Crystal record: WCo2Ni (P4/mmm)

The starting structure is a calculated one from the Alexandria database (agm003176493).

Structure relaxed by r2SCAN in the program VASP. Also run on that structure: the hybrid HSE06 (VASP). Relaxed separately: PBEsol (VASP) and the machine-learned potential SevenNet-0.

Computing times, on virtual CPUs of a shared Intel Xeon server
Method | k-points | One run
r2SCAN (VASP) | 10×10×10 | not given
r2SCAN (GPAW) | 10×10×10 | 5.5 min on 8 CPUs
PBEsol (VASP) | 10×10×10 | not given
r2SCAN+rVV10 (VASP) | 10×10×10 | not given
HSE06 (VASP) | 10×10×10 | not given
SevenNet-0 | n/a | under 1 s on 1 CPU
One run is the wall time to compute the 4-atom cell from scratch, at fixed geometry with those k-points, plus any analysis of its bands, orbitals and charges, which differs between methods. HSE06 (VASP) takes its exact exchange from every second k-point along each axis.

The properties listed below are for a state with no moment on Co or Ni. The Fermi velocity is from interpolated bands, which at times puts it 10 to 20% too low. HSE06 tends to make a metal's bands too wide and its moments too large, so a GGA is often nearer to measurement. The density of states is a broadened average over interpolated bands, and can be 20% or more from the value at the Fermi level itself. A review of the runs doubts the density of states, as the average over energy may be far from the value at the Fermi level itself, and can even change the other way.

Property | Method and value
Formation energy (eV/atom) | r2SCAN gives 0.118, PBEsol gives −0.074, SevenNet-0 gives −0.134
Volume per atom (Å³) | r2SCAN gives 11.40, PBEsol gives 11.28, SevenNet-0 gives 11.78
Bulk modulus (GPa) | SevenNet-0 gives 263
Density of states at E_F (states/eV per atom) | r2SCAN gives 0.49, HSE06 gives 0.22, PBEsol gives 0.52
Shear modulus (GPa) | SevenNet-0 gives 88
Debye temperature from elasticity (K) | SevenNet-0 gives 387
Highest phonon at Γ (cm⁻¹) | PBEsol gives 258, SevenNet-0 gives 242
Mean Fermi velocity (10⁵ m/s) | r2SCAN gives 2.5, HSE06 gives 4.5, PBEsol gives 2.4

It has no band gap in r2SCAN, and the states at the Fermi level are mainly Co d, W d and Ni d. It has none in HSE06 either. BEEF-vdW in the program VASP disagrees on the shear modulus, giving 131 GPa. The force field EAM has no result, as it relaxes the parent to another structure.

At 0 K, PBEsol finds no imaginary vibration at the zone centre. In r2SCAN it is unstable against its elements.

Tetragonal, P4/mmm (No. 123), with a = 3.625 Å, c = 3.470 Å
Co 2e (0, 1/2, 1/2)
Ni 1c (1/2, 1/2, 0)
W 1a (0, 0, 0)